Relaxed structures: Sr3SiO

In Sr3SiO, every Sr atom was replaced by Ba or Pb. Each began in the structure of Sr3SiO, and the atoms and the lattice relaxed within its symmetry.

Sr3SiO (Pm-3m), unstable to distortion according to a learned potential, relaxed in LDA (GPAW):
{"group": "Pm-3m", "cell": {"a": 4.938}, "sites": [["O", "1b", 0.5, 0.5, 0.5], ["Si", "1a", 0, 0, 0], ["Sr", "3c", 0, 0.5, 0.5]]}

Sr3SiO (Pm-3m), unstable to distortion according to a learned potential, relaxed in revTPSS (VASP):
{"group": "Pm-3m", "cell": {"a": 5.044}, "sites": [["O", "1b", 0.5, 0.5, 0.5], ["Si", "1a", 0, 0, 0], ["Sr", "3c", 0, 0.5, 0.5]]}

Sr3SiO (Pm-3m), unstable to distortion according to a learned potential, relaxed in B3PW91 (VASP):
{"group": "Pm-3m", "cell": {"a": 5.049}, "sites": [["O", "1b", 0.5, 0.5, 0.5], ["Si", "1a", 0, 0, 0], ["Sr", "3c", 0, 0.5, 0.5]]}

Sr3SiO (Pm-3m), unstable to distortion according to a learned potential, relaxed in HSE06 (VASP):
{"group": "Pm-3m", "cell": {"a": 5.039}, "sites": [["O", "1b", 0.5, 0.5, 0.5], ["Si", "1a", 0, 0, 0], ["Sr", "3c", 0, 0.5, 0.5]]}

Ba3SiO (Pm-3m), unstable to distortion according to a learned potential, relaxed in PBEsol (Quantum ESPRESSO):
{"group": "Pm-3m", "cell": {"a": 5.309}, "sites": [["Ba", "3c", 0, 0.5, 0.5], ["O", "1b", 0.5, 0.5, 0.5], ["Si", "1a", 0, 0, 0]]}

Ba3SiO (Pm-3m), unstable to distortion according to a learned potential, relaxed in LDA (GPAW):
{"group": "Pm-3m", "cell": {"a": 5.264}, "sites": [["Ba", "3c", 0, 0.5, 0.5], ["O", "1b", 0.5, 0.5, 0.5], ["Si", "1a", 0, 0, 0]]}

Ba3SiO (Pm-3m), unstable to distortion according to a learned potential, relaxed in revTPSS (VASP):
{"group": "Pm-3m", "cell": {"a": 5.347}, "sites": [["Ba", "3c", 0, 0.5, 0.5], ["O", "1b", 0.5, 0.5, 0.5], ["Si", "1a", 0, 0, 0]]}

Ba3SiO (Pm-3m), unstable to distortion according to a learned potential, relaxed in HSE06 (VASP):
{"group": "Pm-3m", "cell": {"a": 5.354}, "sites": [["Ba", "3c", 0, 0.5, 0.5], ["O", "1b", 0.5, 0.5, 0.5], ["Si", "1a", 0, 0, 0]]}

Pb3SiO (Pm-3m), unstable to distortion according to a learned potential, relaxed in r2SCAN (VASP):
{"group": "Pm-3m", "cell": {"a": 4.964}, "sites": [["O", "1b", 0.5, 0.5, 0.5], ["Pb", "3c", 0, 0.5, 0.5], ["Si", "1a", 0, 0, 0]]}

Pb3SiO (Pm-3m), unstable to distortion according to a learned potential, relaxed in PBEsol (Quantum ESPRESSO):
{"group": "Pm-3m", "cell": {"a": 4.911}, "sites": [["O", "1b", 0.5, 0.5, 0.5], ["Pb", "3c", 0, 0.5, 0.5], ["Si", "1a", 0, 0, 0]]}

Pb3SiO (Pm-3m), unstable to distortion according to a learned potential, relaxed in LDA (GPAW):
{"group": "Pm-3m", "cell": {"a": 4.862}, "sites": [["O", "1b", 0.5, 0.5, 0.5], ["Pb", "3c", 0, 0.5, 0.5], ["Si", "1a", 0, 0, 0]]}

Pb3SiO (Pm-3m), unstable to distortion according to a learned potential, relaxed in revTPSS (VASP):
{"group": "Pm-3m", "cell": {"a": 4.94}, "sites": [["O", "1b", 0.5, 0.5, 0.5], ["Pb", "3c", 0, 0.5, 0.5], ["Si", "1a", 0, 0, 0]]}

Pb3SiO (Pm-3m), unstable to distortion according to a learned potential, relaxed in HSE06 (VASP):
{"group": "Pm-3m", "cell": {"a": 4.945}, "sites": [["O", "1b", 0.5, 0.5, 0.5], ["Pb", "3c", 0, 0.5, 0.5], ["Si", "1a", 0, 0, 0]]}

Ba3SiO (Pm-3m), held on the lattice of Sr3SiO, relaxed in r2SCAN (VASP):
{"group": "Pm-3m", "cell": {"a": 5.042}, "sites": [["Ba", "3c", 0, 0.5, 0.5], ["O", "1b", 0.5, 0.5, 0.5], ["Si", "1a", 0, 0, 0]]}

Ba3SiO (Pm-3m), held on the lattice of Sr3SiO, relaxed in PBEsol (Quantum ESPRESSO):
{"group": "Pm-3m", "cell": {"a": 4.984}, "sites": [["Ba", "3c", 0, 0.5, 0.5], ["O", "1b", 0.5, 0.5, 0.5], ["Si", "1a", 0, 0, 0]]}

Ba3SiO (Pm-3m), held on the lattice of Sr3SiO, relaxed in LDA (GPAW):
{"group": "Pm-3m", "cell": {"a": 4.937}, "sites": [["Ba", "3c", 0, 0.5, 0.5], ["O", "1b", 0.5, 0.5, 0.5], ["Si", "1a", 0, 0, 0]]}

Ba3SiO (Pm-3m), held on the lattice of Sr3SiO, relaxed in revTPSS (VASP):
{"group": "Pm-3m", "cell": {"a": 5.043}, "sites": [["Ba", "3c", 0, 0.5, 0.5], ["O", "1b", 0.5, 0.5, 0.5], ["Si", "1a", 0, 0, 0]]}

Ba3SiO (Pm-3m), held on the lattice of Sr3SiO, relaxed in HSE06 (VASP):
{"group": "Pm-3m", "cell": {"a": 5.039}, "sites": [["Ba", "3c", 0, 0.5, 0.5], ["O", "1b", 0.5, 0.5, 0.5], ["Si", "1a", 0, 0, 0]]}
